Relaxed structures: LaPtAlO6

Biaxial strain was applied to LaPtAlO6 in the (10-10) plane. Positive strain is tensile. The atoms and the rest of the lattice relaxed, so that the only stress is the imposed one.

LaPtAlO6 (P312), relaxed in PBEsol (VASP):
{"group": "P312", "cell": {"a": 5.068, "c": 5.176}, "sites": [["Al", "1b", 0, 0, 0.5], ["La", "1c", "1/3", "2/3", 0], ["O", "6l", 0.3265, 0.0303, 0.2962], ["Pt", "1f", "2/3", "1/3", 0.5]]}

LaPtAlO6 (P312), relaxed in BLYP (SIESTA):
{"group": "P312", "cell": {"a": 5.208, "c": 5.28}, "sites": [["Al", "1b", 0, 0, 0.5], ["La", "1c", "1/3", "2/3", 0], ["O", "6l", 0.325, 0.0312, 0.2964], ["Pt", "1f", "2/3", "1/3", 0.5]]}

LaPtAlO6 (P312), -1% biaxial strain in the (10-10) plane, relaxed in r2SCAN (VASP):
{"group": "C2", "cell": {"a": 5.024, "b": 8.874, "c": 5.161, "beta": 90.0}, "sites": [["Al", "2b", 0, 0.6656, 0.5], ["La", "2a", 0, 0.0007, 0], ["O", "4c", 0.1292, 0.504, 0.7046], ["O", "4c", 0.1757, 0.8128, 0.7035], ["O", "4c", 0.1897, 0.1831, 0.7043], ["Pt", "2b", 0, 0.3339, 0.5]]}

LaPtAlO6 (P312), -1% biaxial strain in the (10-10) plane, relaxed in PBEsol (VASP):
{"group": "C2", "cell": {"a": 5.017, "b": 8.864, "c": 5.124, "beta": 90.0}, "sites": [["Al", "2b", 0, 0.6655, 0.5], ["La", "2a", 0, 0.0007, 0], ["O", "4c", 0.1308, 0.5031, 0.7059], ["O", "4c", 0.1759, 0.8142, 0.7046], ["O", "4c", 0.1875, 0.1827, 0.7057], ["Pt", "2b", 0, 0.3338, 0.5]]}

LaPtAlO6 (P312), -1% biaxial strain in the (10-10) plane, relaxed in BLYP (SIESTA):
{"group": "C2", "cell": {"a": 5.155, "b": 9.106, "c": 5.227, "beta": 90.0}, "sites": [["Al", "2b", 0, 0.6655, 0.5], ["La", "2a", 0, 0.0008, 0], ["O", "4c", 0.1295, 0.5039, 0.7056], ["O", "4c", 0.1757, 0.8131, 0.7042], ["O", "4c", 0.1895, 0.183, 0.7052], ["Pt", "2b", 0, 0.3338, 0.5]]}

LaPtAlO6 (P312), -2% biaxial strain in the (10-10) plane, relaxed in r2SCAN (VASP):
{"group": "C2", "cell": {"a": 4.974, "b": 8.96, "c": 5.109, "beta": 90.0}, "sites": [["Al", "2b", 0, 0.6645, 0.5], ["La", "2a", 0, 0.0016, 0], ["O", "4c", 0.1268, 0.5038, 0.7068], ["O", "4c", 0.1734, 0.8122, 0.7043], ["O", "4c", 0.1884, 0.1838, 0.7059], ["Pt", "2b", 0, 0.3344, 0.5]]}

LaPtAlO6 (P312), -2% biaxial strain in the (10-10) plane, relaxed in PBEsol (VASP):
{"group": "C2", "cell": {"a": 4.967, "b": 8.954, "c": 5.073, "beta": 90.0}, "sites": [["Al", "2b", 0, 0.6643, 0.5], ["La", "2a", 0, 0.0016, 0], ["O", "4c", 0.1282, 0.5028, 0.7081], ["O", "4c", 0.1734, 0.8136, 0.7053], ["O", "4c", 0.1863, 0.1836, 0.7075], ["Pt", "2b", 0, 0.3343, 0.5]]}

LaPtAlO6 (P312), -2% biaxial strain in the (10-10) plane, relaxed in BLYP (SIESTA):
{"group": "C2", "cell": {"a": 5.103, "b": 9.192, "c": 5.174, "beta": 90.0}, "sites": [["Al", "2b", 0, 0.6643, 0.5], ["La", "2a", 0, 0.0015, 0], ["O", "4c", 0.1272, 0.5036, 0.7077], ["O", "4c", 0.1733, 0.8126, 0.7049], ["O", "4c", 0.1884, 0.1837, 0.7068], ["Pt", "2b", 0, 0.3343, 0.5]]}

LaPtAlO6 (P312), -3% biaxial strain in the (10-10) plane, relaxed in r2SCAN (VASP):
{"group": "C2", "cell": {"a": 4.923, "b": 9.051, "c": 5.057, "beta": 90.0}, "sites": [["Al", "2b", 0, 0.6634, 0.5], ["La", "2a", 0, 0.0025, 0], ["O", "4c", 0.1237, 0.5035, 0.7093], ["O", "4c", 0.171, 0.8117, 0.7052], ["O", "4c", 0.1869, 0.1844, 0.7074], ["Pt", "2b", 0, 0.335, 0.5]]}

LaPtAlO6 (P312), -3% biaxial strain in the (10-10) plane, relaxed in PBEsol (VASP):
{"group": "C2", "cell": {"a": 4.916, "b": 9.046, "c": 5.021, "beta": 90.0}, "sites": [["Al", "2b", 0, 0.6632, 0.5], ["La", "2a", 0, 0.0024, 0], ["O", "4c", 0.1249, 0.5025, 0.7107], ["O", "4c", 0.1707, 0.8131, 0.706], ["O", "4c", 0.1848, 0.1843, 0.7092], ["Pt", "2b", 0, 0.3348, 0.5]]}

LaPtAlO6 (P312), -3% biaxial strain in the (10-10) plane, relaxed in BLYP (SIESTA):
{"group": "C2", "cell": {"a": 5.051, "b": 9.284, "c": 5.121, "beta": 90.0}, "sites": [["Al", "2b", 0, 0.6632, 0.5], ["La", "2a", 0, 0.0022, 0], ["O", "4c", 0.1246, 0.5033, 0.71], ["O", "4c", 0.1707, 0.8123, 0.7054], ["O", "4c", 0.187, 0.1844, 0.7084], ["Pt", "2b", 0, 0.3348, 0.5]]}

LaPtAlO6 (P312), -3% biaxial strain in the (10-10) plane, other dimensions held, relaxed in r2SCAN (VASP):
{"group": "C2", "cell": {"a": 4.923, "b": 8.79, "c": 5.057, "beta": 90.0}, "sites": [["Al", "2b", 0, 0.6651, 0.5], ["La", "2a", 0, 0.0009, 0], ["O", "4c", 0.1254, 0.5046, 0.7102], ["O", "4c", 0.1745, 0.8111, 0.7087], ["O", "4c", 0.1903, 0.1841, 0.7093], ["Pt", "2b", 0, 0.3343, 0.5]]}

LaPtAlO6 (P312), -3% biaxial strain in the (10-10) plane, other dimensions held, relaxed in PBEsol (VASP):
{"group": "C2", "cell": {"a": 4.916, "b": 8.778, "c": 5.021, "beta": 90.0}, "sites": [["Al", "2b", 0, 0.665, 0.5], ["La", "2a", 0, 0.0008, 0], ["O", "4c", 0.1265, 0.5037, 0.7118], ["O", "4c", 0.1746, 0.8123, 0.7099], ["O", "4c", 0.1884, 0.1839, 0.7111], ["Pt", "2b", 0, 0.3342, 0.5]]}

LaPtAlO6 (P312), -3% biaxial strain in the (10-10) plane, other dimensions held, relaxed in BLYP (SIESTA):
{"group": "C2", "cell": {"a": 5.051, "b": 9.019, "c": 5.121, "beta": 90.0}, "sites": [["Al", "2b", 0, 0.6649, 0.5], ["La", "2a", 0, 0.0009, 0], ["O", "4c", 0.1262, 0.5044, 0.7105], ["O", "4c", 0.1742, 0.8116, 0.7087], ["O", "4c", 0.1902, 0.184, 0.7099], ["Pt", "2b", 0, 0.3342, 0.5]]}
